Relaxed structures: SnO2

In SnO2, every Sn atom was replaced by Ge or Pt. Each began in the structure of SnO2, and the atoms and the lattice relaxed within its symmetry.

PtO2 (P42/mnm), unstable to distortion according to a learned potential, relaxed in PBE (GPAW):
{"group": "P4_2/mnm", "cell": {"a": 4.577, "c": 3.227}, "sites": [["O", "4f", 0.1907, 0.8093, 0.5], ["Pt", "2a", 0, 0, 0]]}

PtO2 (P42/mnm), held on the lattice of SnO2, relaxed in PBEsol (VASP):
{"group": "P4_2/mnm", "cell": {"a": 4.773, "c": 3.217}, "sites": [["O", "4f", 0.1913, 0.8086, 0.5], ["Pt", "2a", 0, 0, 0]]}

PtO2 (P42/mnm), held on the lattice of SnO2, relaxed in PBE (GPAW):
{"group": "P4_2/mnm", "cell": {"a": 4.818, "c": 3.23}, "sites": [["O", "4f", 0.1914, 0.8086, 0.5], ["Pt", "2a", 0, 0, 0]]}
